Relaxed structures: LaN2

In LaN2, every N atom was replaced by O or I. Each began in the structure of LaN2, and the atoms and the lattice relaxed within its symmetry.

LaN2 (I4/mmm), relaxed in LDA (VASP):
{"group": "I4/mmm", "cell": {"a": 3.66, "c": 6.14}, "sites": [["La", "2a", 0, 0, 0], ["N", "4e", 0, 0, 0.3944]]}

LaN2 (I4/mmm), relaxed in OFR2 (VASP):
{"group": "I4/mmm", "cell": {"a": 3.685, "c": 6.206}, "sites": [["La", "2a", 0, 0, 0], ["N", "4e", 0, 0, 0.3927]]}

LaN2 (I4/mmm), relaxed in r2SCAN+D4 (our DFT code):
{"group": "I4/mmm", "cell": {"a": 3.716, "c": 6.227}, "sites": [["La", "2a", 0, 0, 0], ["N", "4e", 0, 0, 0.3949]]}

LaO2 (I4/mmm), unstable to distortion according to a learned potential, relaxed in r2SCAN (our DFT code):
{"group": "I4/mmm", "cell": {"a": 3.465, "c": 6.819}, "sites": [["La", "2a", 0, 0, 0], ["O", "4e", 0, 0, 0.3523]]}

LaO2 (I4/mmm), unstable to distortion according to a learned potential, relaxed in PBEsol (our DFT code):
{"group": "I4/mmm", "cell": {"a": 3.433, "c": 6.741}, "sites": [["La", "2a", 0, 0, 0], ["O", "4e", 0, 0, 0.3522]]}

LaO2 (I4/mmm), unstable to distortion according to a learned potential, relaxed in LDA (VASP):
{"group": "I4/mmm", "cell": {"a": 3.402, "c": 6.683}, "sites": [["La", "2a", 0, 0, 0], ["O", "4e", 0, 0, 0.352]]}

LaO2 (I4/mmm), unstable to distortion according to a learned potential, relaxed in OFR2 (VASP):
{"group": "I4/mmm", "cell": {"a": 3.432, "c": 6.77}, "sites": [["La", "2a", 0, 0, 0], ["O", "4e", 0, 0, 0.3525]]}

LaO2 (I4/mmm), unstable to distortion according to a learned potential, relaxed in r2SCAN+D4 (our DFT code):
{"group": "I4/mmm", "cell": {"a": 3.455, "c": 6.804}, "sites": [["La", "2a", 0, 0, 0], ["O", "4e", 0, 0, 0.3522]]}

LaO2 (I4/mmm), unstable to distortion according to a learned potential, relaxed in HSE06 (our DFT code):
{"group": "I4/mmm", "cell": {"a": 3.454, "c": 6.788}, "sites": [["La", "2a", 0, 0, 0], ["O", "4e", 0, 0, 0.3528]]}

LaO2 (I4/mmm), held on the lattice of LaN2, relaxed in r2SCAN (our DFT code):
{"group": "I4/mmm", "cell": {"a": 3.73, "c": 6.237}, "sites": [["La", "2a", 0, 0, 0], ["O", "4e", 0, 0, 0.3425]]}

LaO2 (I4/mmm), held on the lattice of LaN2, relaxed in PBEsol (our DFT code):
{"group": "I4/mmm", "cell": {"a": 3.69, "c": 6.175}, "sites": [["La", "2a", 0, 0, 0], ["O", "4e", 0, 0, 0.3431]]}

LaO2 (I4/mmm), held on the lattice of LaN2, relaxed in LDA (VASP):
{"group": "I4/mmm", "cell": {"a": 3.66, "c": 6.14}, "sites": [["La", "2a", 0, 0, 0], ["O", "4e", 0, 0, 0.3439]]}

LaO2 (I4/mmm), held on the lattice of LaN2, relaxed in OFR2 (VASP):
{"group": "I4/mmm", "cell": {"a": 3.687, "c": 6.208}, "sites": [["La", "2a", 0, 0, 0], ["O", "4e", 0, 0, 0.3435]]}

LaO2 (I4/mmm), held on the lattice of LaN2, relaxed in r2SCAN+D4 (our DFT code):
{"group": "I4/mmm", "cell": {"a": 3.716, "c": 6.227}, "sites": [["La", "2a", 0, 0, 0], ["O", "4e", 0, 0, 0.3426]]}

LaO2 (I4/mmm), held on the lattice of LaN2, relaxed in HSE06 (our DFT code):
{"group": "I4/mmm", "cell": {"a": 3.72, "c": 6.182}, "sites": [["La", "2a", 0, 0, 0], ["O", "4e", 0, 0, 0.343]]}
